Crystal record: Nb3As2P (Imm2)

The starting structure is that of NbAs (I4_1md), with 1/3 of the As replaced by P in one ordered arrangement.

Our DFT code relaxed the cell in r2SCAN, with our DFT code's soft PAW datasets, plane waves to 500 eV, Gaussian smearing of 0.1 eV. That geometry also served for the hybrid HSE06 (our DFT code). A copy was also relaxed with PBEsol (our DFT code).

Computing times, on virtual CPUs of a shared AMD EPYC server
Method | k-points | One run
r2SCAN (our DFT code) | 9×9×9 | 2.6 min on 2 CPUs
r2SCAN (VASP) | 9×9×9 | not given
PBEsol (our DFT code) | 9×9×9 | 2.8 min on 1 CPU
r2SCAN (our DFT code, second run) | 9×9×9 | 92 s on 2 CPUs
HSE06 (our DFT code) | 9×9×9 | 2.1 min on 16 CPUs
One run is the wall time to compute the 12-atom cell from scratch, at fixed geometry with those k-points, plus any analysis of its bands, orbitals and charges, which differs between methods.

The formation energy's elemental references include orthorhombic P. HSE06 tends to make a metal's bands too wide and its moments too large, so a GGA is often nearer to measurement. The density of states is a broadened average over interpolated bands, and can be 20% or more from the value at the Fermi level itself.

The crystal is orthorhombic (Imm2). Its primitive cell in POSCAR format:
Nb3As2P
1.0
3.4281 0 0
-1.714 5.1126 5.8333
1.714 -5.1126 5.8333
P As Nb
2 4 6
Direct
0.3347 0.6684 0.9991
0.6653 0.9991 0.6684
0.8336 0.9163 0.249
0.1664 0.249 0.9163
0.5 0.5832 0.5832
0 0.3306 0.3306
0.8313 0.3289 0.6663
0 0.755 0.755
0.1687 0.6663 0.3289
0.3264 0.0788 0.426
0.5 0.9962 0.9962
0.6736 0.426 0.0788

Property | Method and value
Formation energy (eV/atom) | r2SCAN gives −0.897, PBEsol gives −0.868
Volume per atom (Å³) | r2SCAN gives 17.04, PBEsol gives 16.61
Bulk modulus (GPa) | PBEsol gives 185
Density of states within 0.4 eV of E_F (states/eV per atom) | r2SCAN gives 0.25, HSE06 gives 0.17, PBEsol gives 0.27
Shear modulus (GPa) | PBEsol gives 103
Debye temperature from elasticity (K) | PBEsol gives 477

It has no band gap in r2SCAN, and the states at the Fermi level are mainly Nb d. It has none in HSE06 either.

At 0 K, PBEsol finds no imaginary vibration at the zone centre.